Relaxed structures: Ti3VMn4

One point defect at a time was put into Ti3VMn4: V-on-Ti antisite (site 1 of 2); Mn-on-V antisite. The perfect cell has 32 atoms. Its lattice was held, and the atoms relaxed.

Ti3VMn4 (P4/mmm), relaxed in r2SCAN+rVV10:
{"group": "P4/mmm", "cell": {"a": 2.921, "c": 11.746}, "sites": [["Mn", "2h", 0.5, 0.5, 0.1274], ["Mn", "2h", 0.5, 0.5, 0.3829], ["Ti", "1a", 0, 0, 0], ["Ti", "2g", 0, 0, 0.2524], ["V", "1b", 0, 0, 0.5]]}

A neutral V-on-Ti antisite (site 1 of 2) in Ti3VMn4 (P4/mmm), 32-atom cell, relaxed in r2SCAN:
{"group": "I4/mmm", "cell": {"a": 5.857, "c": 23.552}, "sites": [["Mn", "16m", 0.2465, 0.2465, 0.0625], ["Mn", "16m", 0.2498, 0.2498, 0.3088], ["Ti", "2b", 0, 0, 0.5], ["Ti", "4c", 0, 0.5, 0], ["Ti", "4e", 0, 0, 0.1258], ["Ti", "4e", 0, 0, 0.3741], ["Ti", "8g", 0, 0.5, 0.1259], ["V", "2a", 0, 0, 0], ["V", "4d", 0, 0.5, 0.25], ["V", "4e", 0, 0, 0.25]]}

A neutral V-on-Ti antisite (site 1 of 2) in Ti3VMn4 (P4/mmm), 32-atom cell, relaxed in PBEsol:
{"group": "I4/mmm", "cell": {"a": 5.817, "c": 23.376}, "sites": [["Mn", "16m", 0.2469, 0.2469, 0.0626], ["Mn", "16m", 0.2499, 0.2499, 0.3091], ["Ti", "2b", 0, 0, 0.5], ["Ti", "4c", 0, 0.5, 0], ["Ti", "4e", 0, 0, 0.1257], ["Ti", "4e", 0, 0, 0.3741], ["Ti", "8g", 0, 0.5, 0.1259], ["V", "2a", 0, 0, 0], ["V", "4d", 0, 0.5, 0.25], ["V", "4e", 0, 0, 0.25]]}

A neutral V-on-Ti antisite (site 1 of 2) in Ti3VMn4 (P4/mmm), 32-atom cell, relaxed in r2SCAN+rVV10:
{"group": "I4/mmm", "cell": {"a": 5.842, "c": 23.492}, "sites": [["Mn", "16m", 0.2466, 0.2466, 0.0625], ["Mn", "16m", 0.2498, 0.2498, 0.3088], ["Ti", "2b", 0, 0, 0.5], ["Ti", "4c", 0, 0.5, 0], ["Ti", "4e", 0, 0, 0.1258], ["Ti", "4e", 0, 0, 0.3741], ["Ti", "8g", 0, 0.5, 0.1259], ["V", "2a", 0, 0, 0], ["V", "4d", 0, 0.5, 0.25], ["V", "4e", 0, 0, 0.25]]}

A neutral Mn-on-V antisite in Ti3VMn4 (P4/mmm), 32-atom cell, relaxed in r2SCAN:
{"group": "I4/mmm", "cell": {"a": 5.857, "c": 23.552}, "sites": [["Mn", "2b", 0, 0, 0.5], ["Mn", "16m", 0.2475, 0.2475, 0.4422], ["Mn", "16m", 0.2498, 0.2498, 0.1859], ["Ti", "4d", 0, 0.5, 0.25], ["Ti", "4e", 0, 0, 0.1241], ["Ti", "4e", 0, 0, 0.2503], ["Ti", "4e", 0, 0, 0.3766], ["Ti", "8g", 0, 0.5, 0.1237], ["V", "2a", 0, 0, 0], ["V", "4c", 0, 0.5, 0]]}

A neutral Mn-on-V antisite in Ti3VMn4 (P4/mmm), 32-atom cell, relaxed in PBEsol:
{"group": "I4/mmm", "cell": {"a": 5.817, "c": 23.376}, "sites": [["Mn", "2b", 0, 0, 0.5], ["Mn", "16m", 0.2483, 0.2483, 0.4418], ["Mn", "16m", 0.2499, 0.2499, 0.186], ["Ti", "4d", 0, 0.5, 0.25], ["Ti", "4e", 0, 0, 0.1242], ["Ti", "4e", 0, 0, 0.2503], ["Ti", "4e", 0, 0, 0.3769], ["Ti", "8g", 0, 0.5, 0.1237], ["V", "2a", 0, 0, 0], ["V", "4c", 0, 0.5, 0]]}

A neutral Mn-on-V antisite in Ti3VMn4 (P4/mmm), 32-atom cell, relaxed in r2SCAN+rVV10:
{"group": "I4/mmm", "cell": {"a": 5.842, "c": 23.492}, "sites": [["Mn", "2b", 0, 0, 0.5], ["Mn", "16m", 0.2475, 0.2475, 0.4422], ["Mn", "16m", 0.2499, 0.2499, 0.1859], ["Ti", "4d", 0, 0.5, 0.25], ["Ti", "4e", 0, 0, 0.1241], ["Ti", "4e", 0, 0, 0.2503], ["Ti", "4e", 0, 0, 0.3766], ["Ti", "8g", 0, 0.5, 0.1237], ["V", "2a", 0, 0, 0], ["V", "4c", 0, 0.5, 0]]}
